Relaxed structures: K2NaTa3O9

One point defect at a time was put into K2NaTa3O9: O vacancy (5-fold site); Ta vacancy (site 1 of 2). The perfect cell has 45 atoms. Its lattice was held, and the atoms relaxed.

K2NaTa3O9 (P-3m1), relaxed in r2SCAN+D3(BJ)-ATM:
{"group": "P-3m1", "cell": {"a": 5.615, "c": 6.872}, "sites": [["K", "2d", "1/3", "2/3", 0.8333], ["Na", "1b", 0, 0, 0.5], ["O", "3f", 0, 0.5, 0.5], ["O", "6i", 0.1659, 0.3318, 0.1685], ["Ta", "1a", 0, 0, 0], ["Ta", "2d", "1/3", "2/3", 0.3342]]}

A neutral O vacancy (5-fold site) in K2NaTa3O9 (P-3m1), 45-atom cell, relaxed in r2SCAN:
44
Lattice="5.623 0 6.8826 -2.8115 4.8696 6.8826 -2.8115 -4.8696 6.8826" pbc="T T T"
Ta 0.005 0.014 0.035
Na 0.028 -0.146 3.422
O -1.379 -2.434 3.471
O -1.444 -0.766 5.706
O 1.402 -0.8 5.718
O 0.032 1.691 5.705
Ta -0.03 -0.023 6.85
K -2.778 -1.647 7.988
O -0.023 -1.618 8.019
K 2.816 -1.612 8.032
O 1.363 0.776 8.028
O 4.205 0.803 8.022
O -1.446 -4.057 8.114
O -1.397 0.815 8.053
O -2.811 3.23 8.064
K -0.028 3.248 8.057
Ta 2.709 1.569 9.111
Ta -0.006 -3.243 9.188
Ta -2.704 1.669 9.259
Na 0.042 -0.011 10.205
O 1.451 -2.463 10.266
O 2.808 0.019 10.301
O 1.395 2.415 10.307
O -1.381 2.502 10.333
O -1.353 -2.37 10.401
O -2.6 0.031 10.478
Ta -2.977 -1.695 11.324
Ta 2.803 -1.636 11.442
Ta 0.038 3.264 11.491
K 0.018 -3.29 12.598
O 2.81 -3.256 12.607
O -4.111 -0.78 12.636
O 1.286 -0.819 12.563
O -0.039 1.548 12.617
K 2.81 1.621 12.614
K -2.83 1.67 12.641
O 1.471 4.02 12.613
Ta 0.157 0.078 13.914
O -0.129 -1.654 14.765
O -1.446 0.755 14.838
O 1.43 0.733 15.046
O 1.344 -2.321 17.097
O -2.755 0.008 17.232
Na -0.168 0.101 17.358

A neutral O vacancy (5-fold site) in K2NaTa3O9 (P-3m1), 45-atom cell, relaxed in PBEsol:
44
Lattice="5.6184 0 6.8774 -2.8092 4.8657 6.8774 -2.8092 -4.8657 6.8774" pbc="T T T"
Ta 0.008 0.012 0.033
Na 0.026 -0.138 3.419
O -1.379 -2.432 3.468
O -1.445 -0.765 5.702
O 1.402 -0.801 5.715
O 0.032 1.688 5.704
Ta -0.031 -0.021 6.845
K -2.773 -1.648 7.98
O -0.025 -1.619 8.01
K 2.813 -1.606 8.027
O -1.398 0.814 8.045
O 1.36 0.776 8.02
O 4.201 0.802 8.014
O -1.444 -4.054 8.106
O -2.808 3.227 8.057
K -0.029 3.245 8.055
Ta 2.71 1.57 9.102
Ta -0.005 -3.24 9.18
Ta -2.705 1.666 9.252
Na 0.044 -0.007 10.2
O 1.448 -2.458 10.257
O 2.805 0.019 10.293
O 1.397 2.416 10.3
O -1.376 2.496 10.327
O -1.353 -2.369 10.393
O -2.605 0.032 10.469
Ta -2.972 -1.694 11.317
Ta 2.799 -1.633 11.434
Ta 0.038 3.26 11.484
K 0.02 -3.291 12.589
O 2.808 -3.253 12.598
O -4.108 -0.78 12.629
O 1.287 -0.82 12.555
O -0.038 1.548 12.608
K 2.808 1.62 12.604
K -2.83 1.672 12.631
O 1.469 4.016 12.607
Ta 0.155 0.078 13.901
O -0.13 -1.655 14.755
O -1.446 0.755 14.827
O 1.431 0.734 15.033
O 1.345 -2.325 17.083
O -2.754 0.009 17.22
Na -0.162 0.098 17.342

A neutral O vacancy (5-fold site) in K2NaTa3O9 (P-3m1), 45-atom cell, relaxed in r2SCAN+D3(BJ)-ATM:
44
Lattice="5.6153 0 6.8723 -2.8077 4.863 6.8723 -2.8077 -4.863 6.8723" pbc="T T T"
Ta 0.006 0.013 0.035
Na 0.026 -0.146 3.416
O -1.443 -0.764 5.698
O 1.401 -0.799 5.71
O 0.033 1.689 5.698
Ta -0.03 -0.023 6.84
K -2.775 -1.645 7.976
O -0.024 -1.617 8.006
K 2.812 -1.61 8.019
O -1.397 0.814 8.04
O 1.36 0.773 8.018
O 4.2 0.802 8.01
O -2.81 3.223 8.05
K -0.029 3.243 8.045
O -1.447 -4.053 8.106
Ta 2.707 1.568 9.098
Ta -0.006 -3.239 9.175
Ta -2.702 1.666 9.245
O 1.452 -2.461 10.247
Na 0.041 -0.01 10.193
O 2.809 0.02 10.287
O -4.185 2.431 10.338
O 1.394 2.412 10.292
O -1.379 2.503 10.315
O -1.347 -2.364 10.389
O -2.588 0.034 10.467
Ta -2.97 -1.691 11.309
Ta 2.799 -1.634 11.424
Ta 0.038 3.259 11.473
O 1.28 -0.82 12.539
K 0.019 -3.287 12.58
O 2.806 -3.251 12.588
O -4.102 -0.777 12.62
O -0.041 1.545 12.595
K 2.806 1.619 12.595
K -2.827 1.669 12.622
O 1.47 4.014 12.594
Ta 0.153 0.076 13.891
O -0.133 -1.655 14.739
O -1.447 0.752 14.813
O 1.426 0.727 15.026
O 1.343 -2.31 17.069
O -2.749 0.009 17.206
Na -0.166 0.099 17.328

A neutral Ta vacancy (site 1 of 2) in K2NaTa3O9 (P-3m1), 45-atom cell, spin-polarized, relaxed in r2SCAN:
{"group": "R3", "cell": {"a": 9.739, "c": 20.648}, "sites": [["K", "3a", 0, 0, 0.2906], ["K", "3a", 0, 0, 0.607], ["K", "3a", 0, 0, 0.945], ["K", "9b", 0.0235, 0.3486, 0.058], ["Na", "9b", 0.0162, 0.6667, 0.4895], ["O", "9b", 0.0011, 0.4982, 0.271], ["O", "9b", 0.0019, 0.8398, 0.0539], ["O", "9b", 0.0039, 0.5033, 0.9404], ["O", "9b", 0.0067, 0.5048, 0.6106], ["O", "9b", 0.021, 0.8217, 0.3849], ["O", "9b", 0.0292, 0.8533, 0.719], ["O", "9b", 0.1775, 0.4845, 0.4943], ["O", "9b", 0.1863, 0.0437, 0.1648], ["O", "9b", 0.205, 0.4287, 0.1978], ["Ta", "3a", 0, 0, 0.1169], ["Ta", "3a", 0, 0, 0.7702], ["Ta", "9b", 0.0088, 0.3215, 0.8881], ["Ta", "9b", 0.0121, 0.6709, 0.6696]]}

A neutral Ta vacancy (site 1 of 2) in K2NaTa3O9 (P-3m1), 45-atom cell, spin-polarized, relaxed in PBEsol:
{"group": "R3", "cell": {"a": 9.731, "c": 20.632}, "sites": [["K", "3a", 0, 0, 0.2741], ["K", "3a", 0, 0, 0.6119], ["K", "3a", 0, 0, 0.9575], ["K", "9b", 0.0228, 0.3476, 0.7242], ["Na", "9b", 0.0156, 0.6669, 0.1557], ["O", "9b", 0.0012, 0.4992, 0.9376], ["O", "9b", 0.0032, 0.8403, 0.7207], ["O", "9b", 0.0041, 0.5036, 0.6077], ["O", "9b", 0.0064, 0.5041, 0.2775], ["O", "9b", 0.0235, 0.8239, 0.051], ["O", "9b", 0.0304, 0.8538, 0.3856], ["O", "9b", 0.1776, 0.4844, 0.1609], ["O", "9b", 0.1863, 0.0424, 0.8313], ["O", "9b", 0.2058, 0.4287, 0.8659], ["Ta", "3a", 0, 0, 0.4369], ["Ta", "3a", 0, 0, 0.7831], ["Ta", "9b", 0.0087, 0.3217, 0.5546], ["Ta", "9b", 0.012, 0.6712, 0.3358]]}

A neutral Ta vacancy (site 1 of 2) in K2NaTa3O9 (P-3m1), 45-atom cell, spin-polarized, relaxed in r2SCAN+D3(BJ)-ATM:
{"group": "R3", "cell": {"a": 9.726, "c": 20.617}, "sites": [["K", "3a", 0, 0, 0.2738], ["K", "3a", 0, 0, 0.6117], ["K", "3a", 0, 0, 0.9571], ["K", "9b", 0.0233, 0.3485, 0.7247], ["Na", "9b", 0.0002, 0.6831, 0.4896], ["O", "9b", 0.0014, 0.4987, 0.9377], ["O", "9b", 0.0023, 0.84, 0.7206], ["O", "9b", 0.0038, 0.5034, 0.6069], ["O", "9b", 0.0068, 0.5046, 0.2773], ["O", "9b", 0.0211, 0.8223, 0.0516], ["O", "9b", 0.0294, 0.8533, 0.3857], ["O", "9b", 0.1778, 0.4843, 0.161], ["O", "9b", 0.1866, 0.044, 0.8316], ["O", "9b", 0.2055, 0.4292, 0.8642], ["Ta", "3a", 0, 0, 0.4369], ["Ta", "3a", 0, 0, 0.7836], ["Ta", "9b", 0.0084, 0.3215, 0.5548], ["Ta", "9b", 0.0118, 0.6706, 0.3363]]}
